Computed properties of Pt3CoGeSi3 (Pm)

Pt3CoGeSi3 was modelled from Pt3NiGeSi3 (Pm; itself made from PtSi by substitution) by replacing Ni by Co.

Method
Structure relaxed by PBE in a DFT program. Relaxed separately: the machine-learned potential MACE-MPA-0.

Computing times, on virtual CPUs of a shared Intel Xeon (Granite Rapids) server
Method | k-points | One run
PBE | 7×11×7 | 2.9 min on 2 CPUs
r2SCAN+rVV10 | 7×11×7 | 4.1 min on 1 CPU
MACE-MPA-0 | n/a | under 1 s on 1 CPU
One run is the wall time to compute the 8-atom cell from scratch, at fixed geometry with those k-points, plus any analysis of its bands, orbitals and charges, which differs between methods.

The density of states is a broadened average over interpolated bands, and can be 20% or more from the value at the Fermi level itself. The properties listed below are for a state with no moment on Co.

Structure
The crystal is monoclinic (Pm). Its primitive cell in POSCAR format:
Pt3CoGeSi3
1.0
5.5048 0 0.035
0 -3.5667 0
-0.0365 0 -6.012
Si Co Ge Pt
3 1 1 3
Direct
0.6678 0 0.9362
0.3332 0.5 0.0969
0.1901 0 0.5728
0.4968 0 0.2994
0.7967 0.5 0.4017
0.4967 0.5 0.6967
0.0128 0 0.19
0.0059 0.5 0.8062

Stability
At 0 K, MACE-MPA-0 finds no imaginary vibration in a supercell of 64 atoms.

Properties
Property | PBE | MACE-MPA-0
Formation energy (eV/atom) | −0.585 | −0.596
Volume per atom (Å³) | 14.75 | 14.72
Bulk modulus (GPa) | n/a | 185
Density of states at E_F (states/eV per atom) | 0.30 | n/a

It has no band gap in PBE, and the states at the Fermi level are mainly Co d, Pt d and Si p.